Relaxed structures: LiGdOS

Biaxial strain was applied to LiGdOS in the (001) plane. Positive strain is tensile. Indices refer to the conventional cell of the ordered crystal (P4/nmm). The atoms and the rest of the lattice relaxed, so that the only stress is the imposed one.

LiGdOS (P4/nmm), -1% biaxial strain in the (001) plane, spin-polarized, relaxed in PBE (VASP):
{"group": "P4/nmm", "origin": 2, "cell": {"a": 3.841, "c": 8.684}, "sites": [["Gd", "2c", 0.25, 0.25, 0.8627], ["Li", "2b", 0.25, 0.75, 0.5], ["O", "2a", 0.25, 0.75, 0], ["S", "2c", 0.25, 0.25, 0.3302]]}

LiGdOS (P4/nmm), -0.5% biaxial strain in the (001) plane, spin-polarized, relaxed in PBE (VASP):
{"group": "P4/nmm", "origin": 2, "cell": {"a": 3.86, "c": 8.653}, "sites": [["Gd", "2c", 0.25, 0.25, 0.8632], ["Li", "2b", 0.25, 0.75, 0.5], ["O", "2a", 0.25, 0.75, 0], ["S", "2c", 0.25, 0.25, 0.3303]]}

LiGdOS (P4/nmm), +0.5% biaxial strain in the (001) plane, spin-polarized, relaxed in PBE (VASP):
{"group": "P4/nmm", "origin": 2, "cell": {"a": 3.899, "c": 8.591}, "sites": [["Gd", "2c", 0.25, 0.25, 0.8642], ["Li", "2b", 0.25, 0.75, 0.5], ["O", "2a", 0.25, 0.75, 0], ["S", "2c", 0.25, 0.25, 0.3306]]}

LiGdOS (P4/nmm), +1% biaxial strain in the (001) plane, spin-polarized, relaxed in PBE (VASP):
{"group": "P4/nmm", "origin": 2, "cell": {"a": 3.918, "c": 8.558}, "sites": [["Gd", "2c", 0.25, 0.25, 0.8647], ["Li", "2b", 0.25, 0.75, 0.5], ["O", "2a", 0.25, 0.75, 0], ["S", "2c", 0.25, 0.25, 0.3307]]}

LiGdOS (P4/nmm), +1% biaxial strain in the (001) plane, other dimensions held, spin-polarized, relaxed in PBE (VASP):
{"group": "P4/nmm", "origin": 2, "cell": {"a": 3.918, "c": 8.623}, "sites": [["Gd", "2c", 0.25, 0.25, 0.8653], ["Li", "2b", 0.25, 0.75, 0.5], ["O", "2a", 0.25, 0.75, 0], ["S", "2c", 0.25, 0.25, 0.3305]]}
